Relaxed structures: Sc3Cu2Zn

The amount of Pd in Sc3Cu2Zn was varied, by putting it in place of one Cu atom in cells of 24 and 12 atoms. In each cell the atoms and the lattice relaxed.

Sc3Cu2Zn (P4/mmm), relaxed in AM05 (VASP):
{"group": "P4/mmm", "cell": {"a": 3.229, "c": 9.862}, "sites": [["Cu", "2h", 0.5, 0.5, 0.166], ["Sc", "1a", 0, 0, 0], ["Sc", "2g", 0, 0, 0.3257], ["Zn", "1d", 0.5, 0.5, 0.5]]}

Pd substituting for Cu in Sc3Cu2Zn (P4/mmm), 12.5% Pd, relaxed in r2SCAN (VASP):
{"group": "I4mm", "cell": {"a": 6.528, "c": 19.862}, "sites": [["Cu", "2a", 0, 0, 0.1635], ["Cu", "2a", 0, 0, 0.3353], ["Cu", "2a", 0, 0, 0.6687], ["Cu", "4b", 0, 0.5, 0.1669], ["Cu", "4b", 0, 0.5, 0.3331], ["Pd", "2a", 0, 0, 0.8309], ["Sc", "8c", 0.2477, 0.2477, 0.2496], ["Sc", "8c", 0.2489, 0.2489, 0.5877], ["Sc", "8c", 0.2499, 0.2499, 0.9128], ["Zn", "2a", 0, 0, 0.0027], ["Zn", "2a", 0, 0, 0.4986], ["Zn", "4b", 0, 0.5, 0.0001]]}

Pd substituting for Cu in Sc3Cu2Zn (P4/mmm), 12.5% Pd, relaxed in PBEsol (Quantum ESPRESSO):
{"group": "I4mm", "cell": {"a": 6.459, "c": 19.609}, "sites": [["Cu", "2a", 0, 0, 0.1697], ["Cu", "2a", 0, 0, 0.6624], ["Cu", "2a", 0, 0, 0.8365], ["Cu", "4b", 0, 0.5, 0.1669], ["Cu", "4b", 0, 0.5, 0.3331], ["Pd", "2a", 0, 0, 0.3299], ["Sc", "8c", 0.247, 0.247, 0.7495], ["Sc", "8c", 0.2484, 0.2484, 0.0874], ["Sc", "8c", 0.2495, 0.2495, 0.413], ["Zn", "2a", 0, 0, 0.5033], ["Zn", "2a", 0, 0, 0.998], ["Zn", "4b", 0, 0.5, 0.0001]]}

Pd substituting for Cu in Sc3Cu2Zn (P4/mmm), 25% Pd, relaxed in r2SCAN (VASP):
12
Lattice="-3.2879 3.2879 0 -3.2879 -3.2879 0 0 -3.2879 9.8252" pbc="T T T"
Cu -4.932 -1.644 1.637
Pd -1.644 -1.644 1.623
Sc -3.288 -3.288 3.226
Sc -3.288 0 3.226
Zn -4.932 -1.644 4.909
Zn -1.644 -1.644 4.942
Sc -3.288 -3.288 6.62
Sc -3.288 0 6.62
Cu -4.932 -1.644 8.177
Cu -1.644 -1.644 8.193
Sc -3.288 -3.288 9.801
Sc -3.288 0 9.801

Pd substituting for Cu in Sc3Cu2Zn (P4/mmm), 25% Pd, relaxed in PBEsol (Quantum ESPRESSO):
12
Lattice="-3.2509 3.2509 0 -3.2509 -3.2509 0 0 -3.2509 9.714" pbc="T T T"
Cu -4.876 -1.625 1.613
Pd -1.625 -1.625 1.603
Sc -3.251 -3.251 3.19
Sc -3.251 0 3.19
Zn -4.876 -1.625 4.855
Zn -1.625 -1.625 4.885
Sc -3.251 -3.251 6.545
Sc -3.251 0 6.545
Cu -4.876 -1.625 8.086
Cu -1.625 -1.625 8.104
Sc -3.251 -3.251 9.691
Sc -3.251 0 9.691

Pd substituting for Cu in Sc3Cu2Zn (P4/mmm), 25% Pd, relaxed in AM05 (VASP):
12
Lattice="-3.261 3.261 0 -3.261 -3.261 0 0 -3.261 9.7469" pbc="T T T"
Cu -4.892 -1.631 1.617
Pd -1.631 -1.631 1.61
Sc -3.261 -3.261 3.2
Sc -3.261 0 3.2
Zn -4.892 -1.631 4.871
Zn -1.631 -1.631 4.9
Sc -3.261 -3.261 6.566
Sc -3.261 0 6.566
Cu -4.892 -1.631 8.116
Cu -1.631 -1.631 8.132
Sc -3.261 -3.261 9.725
Sc -3.261 0 9.725
